Computed properties of ZrWSe5 (I4mm)

This crystal was built from HfWO5 (I4mm; itself made from Ta2O5 by substitution) by replacing O by Se, then replacing Hf by Zr.

Structure relaxed by PBE in the program GPAW. Relaxed separately: the machine-learned potential PET-OMat-S.

Computing times, on virtual CPUs of a shared server
Method | k-points | One run
PBE (GPAW) | 7×7×7 | 2.9 min on 4 CPUs
PET-OMat-S | n/a | under 1 s on 1 CPU
One run is the wall time to compute the 7-atom cell from scratch, at fixed geometry with those k-points, plus any analysis of its bands, orbitals and charges, which differs between methods.

A machine-learned potential finds that this structure, once disturbed, distorts and gains at least 152 meV per atom. The density of states is a broadened average over interpolated bands, and can be 20% or more from the value at the Fermi level itself.

Property | PBE | PET-OMat-S
Formation energy (eV/atom) | −0.277 | −0.255
Volume per atom (Å³) | 41.17 | 41.34
Density of states at E_F (states/eV per atom) | 0.57 | n/a

It has no band gap in PBE, and the states at the Fermi level are mainly W d and Se p. Local-orbital PBEsol in the program CP2K disagrees on the formation energy, giving −0.134 eV/atom.

At 0 K, PET-OMat-S finds it unstable, with imaginary vibration at the zone centre (down to 51i cm⁻¹).

The crystal is tetragonal (I4mm). Its primitive cell in POSCAR format:
ZrWSe5
1.0
-3.4343 3.4343 6.1092
3.4343 -3.4343 6.1092
3.4343 3.4343 -6.1092
Se Zr W
5 1 1
Direct
0.0081 0.0081 0
0.491 0.0039 0
0.0039 0.491 0
0.0039 0.0039 0.513
0.491 0.491 0.487
0.8021 0.8021 0
0.2 0.2 0